Relaxed structures: Cs2PtI6

One point defect at a time was put into Cs2PtI6: Cs vacancy; Pt interstitial. The perfect cell has 36 atoms. Its lattice was held, and the atoms relaxed.

Cs2PtI6 (Fm-3m), relaxed in PBEsol:
{"group": "Fm-3m", "cell": {"a": 11.279}, "sites": [["Cs", "8c", 0.25, 0.25, 0.25], ["I", "24e", 0, 0, 0.2372], ["Pt", "4a", 0, 0, 0]]}

A neutral Cs vacancy in Cs2PtI6 (Fm-3m), 36-atom cell, spin-polarized, relaxed in PBEsol:
{"group": "P-43m", "cell": {"a": 11.279}, "sites": [["Cs", "1b", 0.5, 0.5, 0.5], ["Cs", "3c", 0, 0.5, 0.5], ["Cs", "3d", 0, 0, 0.5], ["I", "12i", 0.0143, 0.2507, 0.7493], ["I", "12i", 0.2505, 0.2505, 0.5118], ["Pt", "4e", 0.2508, 0.2508, 0.7492]]}

A neutral Pt interstitial in Cs2PtI6 (Fm-3m), 36-atom cell, spin-polarized, relaxed in PBEsol:
{"group": "Pm-3m", "cell": {"a": 11.279}, "sites": [["Cs", "8g", 0.2483, 0.2483, 0.2483], ["I", "6e", 0, 0, 0.2372], ["I", "6f", 0.2587, 0.5, 0.5], ["I", "12h", 0, 0.2654, 0.5], ["Pt", "1a", 0, 0, 0], ["Pt", "1b", 0.5, 0.5, 0.5], ["Pt", "3c", 0, 0.5, 0.5]]}
